Relaxed structures: LiLa2O3H

Films of LiLa2O3H with (010) faces were cut to different thicknesses. Each has the bulk's composition, and bare surfaces. The in-plane lattice was held at the bulk's, and all atoms relaxed.

The (010) surface of LiLa2O3H (Immm), 3.7 Å film, relaxed in HSE06:
14
Lattice="12.8637 0 0 0 3.5572 0 0 0 14.8695" pbc="T T F"
H 6.432 0 6.241
Li 6.432 1.779 6.161
O 0 0 6.443
O 4.079 1.779 6.661
O 8.785 1.779 6.661
La 1.74 1.779 6.886
La 11.124 1.779 6.886
La 4.692 0 7.984
La 8.172 0 7.984
O 2.353 0 8.209
O 10.511 0 8.209
O 6.432 1.779 8.427
H 0 1.779 8.628
Li 0 0 8.708

The (010) surface of LiLa2O3H (Immm), 3.7 Å film, relaxed in PBEsol:
14
Lattice="12.7819 0 0 0 3.535 0 0 0 14.8695" pbc="T T F"
Li 6.391 1.768 6.22
H 6.391 0 6.338
O 0 0 6.394
O 4.08 1.768 6.689
O 8.702 1.768 6.689
La 1.734 1.768 6.833
La 11.048 1.768 6.833
La 4.657 0 8.037
La 8.125 0 8.037
O 2.311 0 8.18
O 10.471 0 8.18
H 0 1.768 8.532
O 6.391 1.768 8.476
Li 0 0 8.649

The (010) surface of LiLa2O3H (Immm), 3.7 Å film, relaxed in r2SCAN:
14
Lattice="12.9052 0 0 0 3.5695 0 0 0 14.8695" pbc="T T F"
Li 6.453 1.785 6.175
H 6.453 0 6.272
O 0 0 6.417
O 4.105 1.785 6.671
O 8.8 1.785 6.671
La 1.748 1.785 6.859
La 11.158 1.785 6.859
La 4.705 0 8.01
La 8.2 0 8.01
O 2.348 0 8.199
O 10.558 0 8.199
O 6.453 1.785 8.452
H 0 1.785 8.597
Li 0 0 8.695

The (010) surface of LiLa2O3H (Immm), 5.6 Å film, relaxed in HSE06:
21
Lattice="12.8637 0 0 0 3.5572 0 0 0 16.7391" pbc="T T F"
O 0 0 6.161
H 6.432 0 6.34
Li 6.432 1.779 6.43
La 1.758 1.779 6.604
La 11.106 1.779 6.604
O 3.84 1.779 6.803
O 9.024 1.779 6.803
Li 0 0 8.37
O 1.956 0 8.37
La 4.668 0 8.37
La 8.196 0 8.37
O 10.908 0 8.37
H 0 1.779 8.37
O 6.432 1.779 8.37
O 3.84 1.779 9.936
O 9.024 1.779 9.936
La 1.758 1.779 10.135
La 11.106 1.779 10.135
Li 6.432 1.779 10.309
H 6.432 0 10.399
O 0 0 10.579

The (010) surface of LiLa2O3H (Immm), 5.6 Å film, relaxed in PBEsol:
21
Lattice="12.7819 0 0 0 3.535 0 0 0 16.7391" pbc="T T F"
O 0 0 6.194
H 6.391 0 6.38
Li 6.391 1.768 6.425
La 1.753 1.768 6.61
La 11.029 1.768 6.61
O 3.837 1.768 6.801
O 8.945 1.768 6.801
Li 0 0 8.37
O 1.962 0 8.37
La 4.647 0 8.37
La 8.135 0 8.37
O 10.82 0 8.37
H 0 1.768 8.37
O 6.391 1.768 8.37
O 3.837 1.768 9.938
O 8.945 1.768 9.938
La 1.753 1.768 10.129
La 11.029 1.768 10.129
Li 6.391 1.768 10.314
H 6.391 0 10.359
O 0 0 10.545

The (010) surface of LiLa2O3H (Immm), 5.6 Å film, relaxed in r2SCAN:
21
Lattice="12.9052 0 0 0 3.5695 0 0 0 16.7391" pbc="T T F"
O 0 0 6.165
H 6.453 0 6.335
Li 6.453 1.785 6.417
La 1.768 1.785 6.594
La 11.138 1.785 6.594
O 3.859 1.785 6.797
O 9.046 1.785 6.797
Li 0 0 8.37
O 1.971 0 8.37
La 4.685 0 8.37
La 8.22 0 8.37
O 10.934 0 8.37
H 0 1.785 8.37
O 6.453 1.785 8.37
O 3.859 1.785 9.942
O 9.046 1.785 9.942
La 1.768 1.785 10.145
La 11.138 1.785 10.145
Li 6.453 1.785 10.322
H 6.453 0 10.404
O 0 0 10.574

The (010) surface of LiLa2O3H (Immm), 7.5 Å film, relaxed in HSE06:
28
Lattice="12.8637 0 0 0 3.5572 0 0 0 18.6086" pbc="T T F"
H 6.432 0 6.144
Li 6.432 1.779 6.207
O 0 0 6.269
O 3.902 1.779 6.73
O 8.962 1.779 6.73
La 1.709 1.779 6.761
La 11.155 1.779 6.761
La 4.664 0 8.094
La 8.199 0 8.094
O 6.432 1.779 8.148
O 2.135 0 8.354
O 10.729 0 8.354
H 0 1.779 8.458
Li 0 0 8.601
Li 6.432 1.779 10.008
H 6.432 0 10.15
O 4.297 1.779 10.255
O 8.567 1.779 10.255
O 0 0 10.46
La 1.768 1.779 10.515
La 11.096 1.779 10.515
La 4.723 0 11.847
La 8.141 0 11.847
O 2.53 0 11.879
O 10.334 0 11.879
O 6.432 1.779 12.34
Li 0 0 12.402
H 0 1.779 12.465

The (010) surface of LiLa2O3H (Immm), 7.5 Å film, relaxed in PBEsol:
28
Lattice="12.7819 0 0 0 3.535 0 0 0 18.6086" pbc="T T F"
H 6.391 0 6.226
Li 6.391 1.768 6.24
O 0 0 6.289
O 3.903 1.768 6.744
O 8.879 1.768 6.744
La 1.711 1.768 6.751
La 11.071 1.768 6.751
La 4.641 0 8.131
La 8.141 0 8.131
O 6.391 1.768 8.191
O 2.126 0 8.345
O 10.656 0 8.345
H 0 1.768 8.439
Li 0 0 8.555
Li 6.391 1.768 10.054
H 6.391 0 10.17
O 4.265 1.768 10.264
O 8.516 1.768 10.264
O 0 0 10.417
La 1.75 1.768 10.478
La 11.032 1.768 10.478
O 2.488 0 11.864
La 4.68 0 11.857
La 8.102 0 11.857
O 10.294 0 11.864
O 6.391 1.768 12.32
Li 0 0 12.368
H 0 1.768 12.383

The (010) surface of LiLa2O3H (Immm), 7.5 Å film, relaxed in r2SCAN:
28
Lattice="12.9052 0 0 0 3.5695 0 0 0 18.6086" pbc="T T F"
H 6.453 0 6.151
Li 6.453 1.785 6.207
O 0 0 6.262
La 1.72 1.785 6.743
O 3.92 1.785 6.729
O 8.986 1.785 6.729
La 11.186 1.785 6.743
La 4.681 0 8.108
La 8.224 0 8.108
O 6.453 1.785 8.159
O 2.141 0 8.354
O 10.764 0 8.354
H 0 1.785 8.439
Li 0 0 8.582
Li 6.453 1.785 10.026
H 6.453 0 10.169
O 4.312 1.785 10.254
O 8.593 1.785 10.254
O 0 0 10.449
La 1.772 1.785 10.501
La 11.133 1.785 10.501
O 2.533 0 11.88
La 4.733 0 11.866
La 8.172 0 11.866
O 10.372 0 11.88
O 6.453 1.785 12.347
Li 0 0 12.402
H 0 1.785 12.457

The (010) surface of LiLa2O3H (Immm), 9.3 Å film, relaxed in HSE06:
35
Lattice="12.8637 0 0 0 3.5572 0 0 0 20.4781" pbc="T T F"
O 0 0 6.169
H 6.432 0 6.285
Li 6.432 1.779 6.359
La 1.759 1.779 6.635
La 11.105 1.779 6.635
O 3.906 1.779 6.809
O 8.958 1.779 6.809
O 2.082 0 8.305
La 4.677 0 8.267
La 8.186 0 8.267
O 10.782 0 8.305
H 0 1.779 8.291
O 6.432 1.779 8.295
Li 0 0 8.374
O 0 0 10.239
H 6.432 0 10.239
La 1.761 1.779 10.239
O 4.047 1.779 10.239
Li 6.432 1.779 10.239
O 8.816 1.779 10.239
La 11.103 1.779 10.239
Li 0 0 12.104
O 2.082 0 12.173
La 4.677 0 12.211
La 8.186 0 12.211
O 10.782 0 12.173
H 0 1.779 12.187
O 6.432 1.779 12.183
O 3.906 1.779 13.669
O 8.958 1.779 13.669
La 1.759 1.779 13.843
La 11.105 1.779 13.843
Li 6.432 1.779 14.119
H 6.432 0 14.193
O 0 0 14.309

The (010) surface of LiLa2O3H (Immm), 9.3 Å film, relaxed in PBEsol:
35
Lattice="12.7819 0 0 0 3.535 0 0 0 20.4781" pbc="T T F"
O 0 0 6.208
H 6.391 0 6.344
Li 6.391 1.768 6.372
La 1.754 1.768 6.648
La 11.028 1.768 6.648
O 3.899 1.768 6.819
O 8.883 1.768 6.819
O 2.075 0 8.316
La 4.652 0 8.288
La 8.13 0 8.288
O 10.707 0 8.316
H 0 1.768 8.308
O 6.391 1.768 8.313
Li 0 0 8.37
O 0 0 10.239
H 6.391 0 10.239
La 1.752 1.768 10.239
O 4.039 1.768 10.239
Li 6.391 1.768 10.239
O 8.743 1.768 10.239
La 11.03 1.768 10.239
Li 0 0 12.108
O 2.075 0 12.162
La 4.652 0 12.191
La 8.13 0 12.191
O 10.707 0 12.162
H 0 1.768 12.171
O 6.391 1.768 12.165
O 3.899 1.768 13.659
O 8.883 1.768 13.659
La 1.754 1.768 13.83
La 11.028 1.768 13.83
H 6.391 0 14.134
Li 6.391 1.768 14.106
O 0 0 14.27

The (010) surface of LiLa2O3H (Immm), 9.3 Å film, relaxed in r2SCAN:
35
Lattice="12.9052 0 0 0 3.5695 0 0 0 20.4781" pbc="T T F"
O 0 0 6.164
H 6.453 0 6.277
Li 6.453 1.785 6.344
La 1.768 1.785 6.619
La 11.138 1.785 6.619
O 3.923 1.785 6.799
O 8.983 1.785 6.799
O 2.092 0 8.302
La 4.693 0 8.266
La 8.212 0 8.266
O 10.813 0 8.302
H 0 1.785 8.279
O 6.453 1.785 8.291
Li 0 0 8.366
O 0 0 10.239
H 6.453 0 10.239
La 1.77 1.785 10.239
O 4.069 1.785 10.239
Li 6.453 1.785 10.239
O 8.837 1.785 10.239
La 11.136 1.785 10.239
Li 0 0 12.112
O 2.092 0 12.176
La 4.693 0 12.212
La 8.212 0 12.212
O 10.813 0 12.176
H 0 1.785 12.199
O 6.453 1.785 12.187
O 3.923 1.785 13.679
O 8.983 1.785 13.679
La 1.768 1.785 13.859
La 11.138 1.785 13.859
Li 6.453 1.785 14.134
H 6.453 0 14.201
O 0 0 14.314
